Relaxed structures: Nb3Ti5C8

The amount of B in Nb3Ti5C8 was varied, by putting it in place of one C atom (site 2 of 8) in cells of 48 and 16 atoms. In each cell the atoms and the lattice relaxed.

Nb3Ti5C8 (R3m), relaxed in r2SCAN+rVV10:
{"group": "R3m", "cell": {"a": 3.103, "c": 60.609}, "sites": [["C", "3a", 0, 0, 0.0639], ["C", "3a", 0, 0, 0.1866], ["C", "3a", 0, 0, 0.3135], ["C", "3a", 0, 0, 0.4381], ["C", "3a", 0, 0, 0.5608], ["C", "3a", 0, 0, 0.6877], ["C", "3a", 0, 0, 0.8123], ["C", "3a", 0, 0, 0.9371], ["Nb", "3a", 0, 0, 0.2489], ["Nb", "3a", 0, 0, 0.3759], ["Nb", "3a", 0, 0, 0.6253], ["Ti", "3a", 0, 0, 0.0006], ["Ti", "3a", 0, 0, 0.1253], ["Ti", "3a", 0, 0, 0.4993], ["Ti", "3a", 0, 0, 0.7514], ["Ti", "3a", 0, 0, 0.8733]]}

Nb3Ti5C8 (R3m), relaxed in HISS:
{"group": "R3m", "cell": {"a": 3.079, "c": 60.225}, "sites": [["C", "3a", 0, 0, 0.0629], ["C", "3a", 0, 0, 0.1876], ["C", "3a", 0, 0, 0.3124], ["C", "3a", 0, 0, 0.4392], ["C", "3a", 0, 0, 0.5619], ["C", "3a", 0, 0, 0.6866], ["C", "3a", 0, 0, 0.8133], ["C", "3a", 0, 0, 0.9361], ["Nb", "3a", 0, 0, 0.3748], ["Nb", "3a", 0, 0, 0.6241], ["Nb", "3a", 0, 0, 0.751], ["Ti", "3a", 0, 0, 0.1266], ["Ti", "3a", 0, 0, 0.2487], ["Ti", "3a", 0, 0, 0.5007], ["Ti", "3a", 0, 0, 0.8747], ["Ti", "3a", 0, 0, 0.9993]]}

B substituting for C (site 2 of 8) in Nb3Ti5C8 (R3m), 4.17% B, relaxed in r2SCAN:
48
Lattice="-0.0002 -5.3902 0 -4.6678 2.695 -0.0001 1.5556 -0.8981 -20.2603" pbc="T T T"
Ti 0 -3.594 -20.235
Ti -1.556 -0.898 -20.235
Ti -3.112 1.797 -20.243
C -1.556 -2.695 -18.993
C -3.112 0 -18.993
C 0 0 -18.993
Nb -3.112 -1.783 -17.682
Nb -0.012 -1.803 -17.682
Nb -1.544 0.891 -17.682
C 0 -3.593 -16.373
C -1.556 -0.898 -16.373
B -3.112 1.797 -16.371
Ti -1.518 -2.673 -15.091
Ti -3.112 -0.044 -15.091
Ti -0.039 0.022 -15.09
C -3.112 -1.799 -13.878
C 0.002 -1.795 -13.878
C -1.559 0.9 -13.878
Ti -0.001 -3.593 -12.626
Ti -1.557 -0.898 -12.626
Ti -3.112 1.797 -12.643
C -1.557 -2.695 -11.396
C -3.112 0 -11.396
C 0 0 -11.396
Ti -3.112 -1.798 -10.17
Ti 0.001 -1.796 -10.17
Ti -1.557 0.899 -10.17
C 0 -3.594 -8.913
C -1.556 -0.898 -8.913
C -3.112 1.797 -8.914
Ti -1.556 -2.695 -7.704
Ti -3.112 -0.001 -7.704
Ti 0 0 -7.704
C -3.112 -1.797 -6.434
C 0 -1.797 -6.434
C -1.556 0.898 -6.433
Nb 0 -3.593 -5.136
Nb -1.556 -0.899 -5.136
Nb -3.111 1.796 -5.137
C -1.556 -2.695 -3.832
C -3.112 0 -3.832
C 0 0 -3.834
Nb -3.111 -1.796 -2.525
Nb 0 -1.798 -2.525
Nb -1.558 0.9 -2.525
C 0 -3.596 -1.217
C -1.554 -0.897 -1.217
C -3.114 1.798 -1.217

B substituting for C (site 2 of 8) in Nb3Ti5C8 (R3m), 4.17% B, relaxed in PBEsol:
48
Lattice="-0.0002 -5.3509 0.0001 -4.6337 2.6753 -0.0002 1.544 -0.8914 -20.0937" pbc="T T T"
Ti -0.001 -3.567 -20.068
Ti -1.545 -0.891 -20.069
Ti -3.089 1.784 -20.072
C -1.546 -2.676 -18.836
C -3.09 0.001 -18.836
C 0 0 -18.836
Nb -3.09 -1.764 -17.535
Nb -0.017 -1.793 -17.535
Nb -1.528 0.882 -17.535
C 0 -3.567 -16.23
C -1.545 -0.892 -16.23
B -3.09 1.784 -16.224
Ti -1.504 -2.652 -14.962
Ti -3.09 -0.047 -14.962
Ti -0.042 0.024 -14.962
C -3.09 -1.787 -13.761
C 0.003 -1.781 -13.761
C -1.548 0.894 -13.761
Ti -0.001 -3.567 -12.52
Ti -1.545 -0.892 -12.52
Ti -3.089 1.784 -12.537
C -1.546 -2.675 -11.304
C -3.09 0.001 -11.304
C 0 0 -11.304
Ti -3.09 -1.785 -10.087
Ti 0 -1.783 -10.087
Ti -1.546 0.893 -10.087
C 0 -3.567 -8.846
C -1.545 -0.892 -8.846
C -3.09 1.784 -8.847
Ti -1.544 -2.675 -7.644
Ti -3.089 -0.001 -7.644
Ti 0 0 -7.645
C -3.089 -1.784 -6.391
C 0 -1.784 -6.391
C -1.545 0.892 -6.391
Nb 0 -3.567 -5.1
Nb -1.544 -0.892 -5.1
Nb -3.089 1.783 -5.101
C -1.545 -2.675 -3.803
C -3.089 0 -3.803
C 0 0 -3.805
Nb -3.089 -1.783 -2.502
Nb 0 -1.784 -2.502
Nb -1.546 0.893 -2.503
C 0 -3.569 -1.201
C -1.543 -0.891 -1.201
C -3.091 1.784 -1.201

B substituting for C (site 2 of 8) in Nb3Ti5C8 (R3m), 4.17% B, relaxed in r2SCAN+rVV10:
48
Lattice="-0.0002 -5.3816 0.0001 -4.6603 2.6907 -0.0001 1.5531 -0.8967 -20.2264" pbc="T T T"
Ti 0 -3.588 -20.201
Ti -1.553 -0.897 -20.201
Ti -3.107 1.794 -20.209
C -1.553 -2.691 -18.962
C -3.107 0 -18.962
C 0 0 -18.962
Nb -3.107 -1.78 -17.652
Nb -0.012 -1.801 -17.652
Nb -1.541 0.89 -17.652
C 0 -3.587 -16.344
C -1.554 -0.897 -16.344
B -3.107 1.794 -16.342
Ti -1.516 -2.669 -15.065
Ti -3.107 -0.044 -15.065
Ti -0.039 0.022 -15.065
C -3.108 -1.797 -13.854
C 0.002 -1.792 -13.854
C -1.556 0.898 -13.854
Ti -0.001 -3.587 -12.605
Ti -1.554 -0.897 -12.605
Ti -3.107 1.794 -12.622
C -1.554 -2.691 -11.377
C -3.107 0 -11.377
C 0 0 -11.377
Ti -3.108 -1.795 -10.153
Ti 0 -1.793 -10.153
Ti -1.555 0.898 -10.153
C 0 -3.588 -8.899
C -1.554 -0.897 -8.899
C -3.107 1.794 -8.9
Ti -1.553 -2.69 -7.692
Ti -3.107 -0.001 -7.692
Ti 0 0 -7.692
C -3.107 -1.794 -6.425
C 0 -1.794 -6.425
C -1.554 0.897 -6.424
Nb 0 -3.588 -5.128
Nb -1.553 -0.898 -5.128
Nb -3.106 1.793 -5.129
C -1.554 -2.691 -3.826
C -3.107 0 -3.826
C 0 0 -3.827
Nb -3.106 -1.793 -2.52
Nb 0 -1.796 -2.52
Nb -1.556 0.898 -2.52
C 0 -3.59 -1.214
C -1.552 -0.896 -1.214
C -3.109 1.795 -1.214

B substituting for C (site 2 of 8) in Nb3Ti5C8 (R3m), 4.17% B, relaxed in HSE06:
48
Lattice="0 -5.3582 0 -4.6404 2.6791 0.0001 1.547 -0.8932 -20.1455" pbc="T T T"
Ti 0 -3.573 -20.122
Ti -1.546 -0.893 -20.122
Ti -3.093 1.786 -20.131
C -1.546 -2.679 -18.89
C -3.093 -0.001 -18.89
C 0 0 -18.89
Nb -3.093 -1.773 -17.584
Nb -0.011 -1.793 -17.584
Nb -1.534 0.886 -17.584
C 0 -3.572 -16.281
C -1.547 -0.893 -16.281
B -3.093 1.786 -16.28
Ti -1.508 -2.657 -15.009
Ti -3.093 -0.045 -15.008
Ti -0.039 0.022 -15.008
C -3.094 -1.789 -13.8
C 0.002 -1.784 -13.8
C -1.549 0.894 -13.8
Ti 0 -3.572 -12.557
Ti -1.547 -0.893 -12.557
Ti -3.094 1.786 -12.574
C -1.547 -2.679 -11.33
C -3.094 0 -11.33
C 0 0 -11.33
Ti -3.094 -1.787 -10.112
Ti 0.001 -1.785 -10.112
Ti -1.548 0.894 -10.111
C 0 -3.572 -8.86
C -1.547 -0.893 -8.859
C -3.094 1.786 -8.861
Ti -1.546 -2.679 -7.656
Ti -3.094 -0.001 -7.656
Ti 0 0 -7.655
C -3.094 -1.786 -6.397
C 0 -1.786 -6.397
C -1.547 0.893 -6.396
Nb 0.001 -3.571 -5.099
Nb -1.547 -0.894 -5.099
Nb -3.091 1.785 -5.1
C -1.547 -2.679 -3.809
C -3.094 0 -3.809
C 0 0 -3.81
Nb -3.091 -1.784 -2.515
Nb 0 -1.789 -2.515
Nb -1.551 0.895 -2.515
C 0 -3.575 -1.209
C -1.544 -0.892 -1.209
C -3.096 1.787 -1.208

B substituting for C (site 2 of 8) in Nb3Ti5C8 (R3m), 12.5% B, relaxed in r2SCAN:
16
Lattice="-3.1174 0 0 1.5587 -2.6998 0 1.5587 0.8999 20.3677" pbc="T T T"
C 0 -1.8 1.229
Nb -1.559 -0.9 2.545
B 0 0 3.91
Ti 0 -1.8 5.256
C -1.559 -0.9 6.458
Ti 0 0 7.702
C 0 -1.8 8.943
Ti -1.559 -0.9 10.159
C 0 0 11.425
Ti 0 -1.8 12.629
C 1.559 -0.9 13.9
Nb 0 0 15.206
C 0 -1.8 16.501
Nb 1.559 -0.9 17.793
C 0 0 19.115
Ti 0 -1.8 20.355

B substituting for C (site 2 of 8) in Nb3Ti5C8 (R3m), 12.5% B, relaxed in PBEsol:
16
Lattice="-3.093 0 0 1.5465 -2.6787 0 1.5465 0.8929 20.2195" pbc="T T T"
C 0 -1.786 1.222
Nb -1.547 -0.893 2.519
B 0 0 3.891
Ti 0 -1.786 5.228
C -1.547 -0.893 6.413
Ti 0 0 7.654
C 0 -1.786 8.876
Ti -1.547 -0.893 10.089
C 0 0 11.336
Ti 0 -1.786 12.534
C 1.547 -0.893 13.789
Nb 0 0 15.087
C 0 -1.786 16.377
Nb 1.547 -0.893 17.666
C 0 0 18.979
Ti 0 -1.786 20.204

B substituting for C (site 2 of 8) in Nb3Ti5C8 (R3m), 12.5% B, relaxed in r2SCAN+rVV10:
16
Lattice="-3.1124 0 0 1.5562 -2.6954 0 1.5562 0.8985 20.3339" pbc="T T T"
C 0 -1.797 1.227
Nb -1.556 -0.898 2.541
B 0 0 3.905
Ti 0 -1.797 5.248
C -1.556 -0.898 6.447
Ti 0 0 7.689
C 0 -1.797 8.928
Ti -1.556 -0.898 10.142
C 0 0 11.405
Ti 0 -1.797 12.607
C 1.556 -0.898 13.876
Nb 0 0 15.181
C 0 -1.797 16.473
Nb 1.556 -0.898 17.763
C 0 0 19.084
Ti 0 -1.797 20.321

B substituting for C (site 2 of 8) in Nb3Ti5C8 (R3m), 12.5% B, relaxed in HISS:
16
Lattice="-3.0911 0 0 1.5455 -2.677 0 1.5455 0.8923 20.1899" pbc="T T T"
C 0 -1.785 1.211
Nb -1.546 -0.892 2.527
B 0 0 3.874
Ti 0 -1.785 5.204
C -1.546 -0.892 6.402
Ti 0 0 7.627
C 0 -1.785 8.868
Ti -1.546 -0.892 10.067
C 0 0 11.331
Ti 0 -1.785 12.522
C 1.546 -0.892 13.781
Nb 0 0 15.082
C 0 -1.785 16.359
Nb 1.546 -0.892 17.632
C 0 0 18.948
Ti 0 -1.785 20.178

B substituting for C (site 2 of 8) in Nb3Ti5C8 (R3m), 12.5% B, relaxed in HSE06:
16
Lattice="-3.0997 0 0 1.5499 -2.6844 0 1.5499 0.8948 20.2495" pbc="T T T"
C 0 -1.79 1.218
Nb -1.55 -0.895 2.533
B 0 0 3.886
Ti 0 -1.79 5.221
C -1.55 -0.895 6.419
Ti 0 0 7.651
C 0 -1.79 8.893
Ti -1.55 -0.895 10.096
C 0 0 11.362
Ti 0 -1.79 12.557
C 1.55 -0.895 13.821
Nb 0 0 15.124
C 0 -1.79 16.407
Nb 1.55 -0.895 17.687
C 0 0 19.004
Ti 0 -1.79 20.24
